Relaxed structures: PrSF

Films of PrSF with (100) faces were cut to different thicknesses. Each has the bulk's composition, and bare surfaces. The in-plane lattice was held at the bulk's, and all atoms relaxed.

PrSF (P4/nmm), spin-polarized, relaxed in PBEsol:
{"group": "P4/nmm", "origin": 2, "cell": {"a": 3.882, "c": 6.893}, "sites": [["F", "2a", 0.25, 0.75, 0], ["Pr", "2c", 0.25, 0.25, 0.769], ["S", "2c", 0.25, 0.25, 0.3536]]}

The (100) surface of PrSF (P4/nmm), 3.9 Å film, spin-polarized, relaxed in PBEsol:
6
Lattice="3.8822 0 0 0 6.893 0 0 0 14.9411" pbc="T T F"
S 0 2.905 6.011
F 1.941 6.327 6.643
Pr 1.941 1.731 7.464
Pr 0 5.162 7.477
F 0 0.566 8.298
S 1.941 3.988 8.93

The (100) surface of PrSF (P4/nmm), 5.8 Å film, spin-polarized, relaxed in PBEsol:
9
Lattice="3.8822 0 0 0 6.893 0 0 0 16.8821" pbc="T T F"
F 1.941 5.915 5.461
S 0 2.706 6.531
Pr 0 5.399 6.521
F 0 0.273 8.441
Pr 1.941 2.107 8.441
S 1.941 4.889 8.441
S 0 2.706 10.351
Pr 0 5.399 10.361
F 1.941 5.915 11.422
